Crystal record: Li4Tl2Al2SeS7 (P1)

Li4Tl2Al2SeS7 was modelled from Li2TlAlSe4 (I-4) by replacing 87.5% of the Se by S in an ordered pattern.

How was it computed?
We optimised the atoms and lattice with plane-wave PBEsol in GPAW. We then ran the hybrid HSE06 (VASP) on the result. For comparison we relaxed it with the machine-learned potential SevenNet-0.

Computing times, on virtual CPUs of a shared AMD EPYC server
Method | k-points | One run
PBEsol (GPAW) | 4×4×3 | 4.3 min on 4 CPUs
r2SCAN (VASP) | 4×4×3 | not given
B1WC (VASP) | 2×2×2 | not given
HSE06 (VASP) | 2×2×2 | not given
SevenNet-0 | n/a | under 1 s on 1 CPU
One run is the wall time to compute the 16-atom cell from scratch, at fixed geometry with those k-points, plus any analysis of its bands, orbitals and charges, which differs between methods.

Spin-orbit coupling is left out of the properties listed below, though the crystal holds Tl. The formation energy's elemental references include the S8 molecule.

Where are the atoms?
The crystal is triclinic (P1). Its primitive cell in fractional coordinates:
a, b, c = 6.744, 6.757, 8.045 Å; α, β, γ = 89.54°, 89.97°, 106.93°
Li 0.9969 0.9993 0.0015
Li 0.5234 0.5025 0.4995
Li 0.9916 0.5059 0.2379
Li 0.4982 0.9971 0.7503
Al 0.9976 0.5048 0.7573
Al 0.498 0.9952 0.2501
S 0.6486 0.3771 0.747
S 0.1476 0.8791 0.2415
S 0.621 0.8893 0.015
S 0.6194 0.3454 0.2558
S 0.1179 0.8536 0.7613
S 0.1045 0.3737 0.9882
S 0.6064 0.8741 0.4865
Se 0.1332 0.4045 0.5072
Tl 0.4957 0.4982 0.0015
Tl 0.9999 0.0002 0.4994

What does the calculation predict?
Band gap (eV): PBEsol gives 1.92, HSE06 gives 2.95
Formation energy (eV/atom): PBEsol gives −0.951, SevenNet-0 gives −0.944
Volume per atom (Å³): PBEsol gives 21.92, SevenNet-0 gives 22.85
Harmonic-mean electron mass (m_e): PBEsol gives 0.362
Harmonic-mean hole mass (m_e): PBEsol gives 0.66

In PBEsol the gap is direct in this ordered cell; the valence edge is mainly S p and Se p; the conduction edge is mainly S p and Tl s.